Relaxed structures: GeO2

Films of GeO2 with (0001) faces were cut to different thicknesses. Each has the bulk's composition, and bare surfaces. The in-plane lattice was held at the bulk's, and all atoms relaxed.

The (0001) surface of GeO2 (P3221), 5.8 Å film, relaxed in PBE (GPAW):
9
Lattice="5.0857 0 0 -2.5429 4.4044 0 0 0 17.9006" pbc="T T F"
O -1.282 3.032 6.396
Ge -0.619 4.212 7.361
O 1.286 1.445 7.563
O 0.857 4.153 8.42
Ge 1.472 2.549 8.95
O 3.168 2.819 9.48
O 0.608 1.836 10.337
Ge 3.957 1.57 10.539
O 3.267 0.406 11.504

The (0001) surface of GeO2 (P3221), 7.7 Å film, relaxed in PBE (GPAW):
12
Lattice="5.0857 0 0 -2.5429 4.4044 0 0 0 19.8226" pbc="T T F"
O 3.19 2.326 7.098
O 1.173 0.637 7.842
Ge -0.802 3.377 8
O 0.945 3.502 8.139
Ge 1.984 2.077 8.511
O 3.559 2.623 9.557
O 1.016 1.782 10.266
Ge -0.559 2.327 11.311
O 3.488 0.902 11.684
Ge 1.741 1.027 11.822
O -1.37 3.767 11.981
O 0.647 2.078 12.725

The (0001) surface of GeO2 (P3221), 9.6 Å film, relaxed in PBE (GPAW):
15
Lattice="5.0857 0 0 -2.5429 4.4044 0 0 0 21.7445" pbc="T T F"
O -1.096 2.756 7.277
O 1.474 1.473 7.351
O 1.564 4.32 7.613
Ge -0.161 1.437 8.01
Ge 2.397 2.821 8.05
O 0.023 1.678 9.774
O 2.469 2.719 9.833
Ge -1.272 2.204 10.872
O -1.047 3.626 11.912
O 3.621 0.819 11.971
Ge 3.922 0.857 13.734
Ge -1.099 3.739 13.695
O 0.562 0.806 14.131
O 0.53 3.864 14.394
O 3.247 2.327 14.468
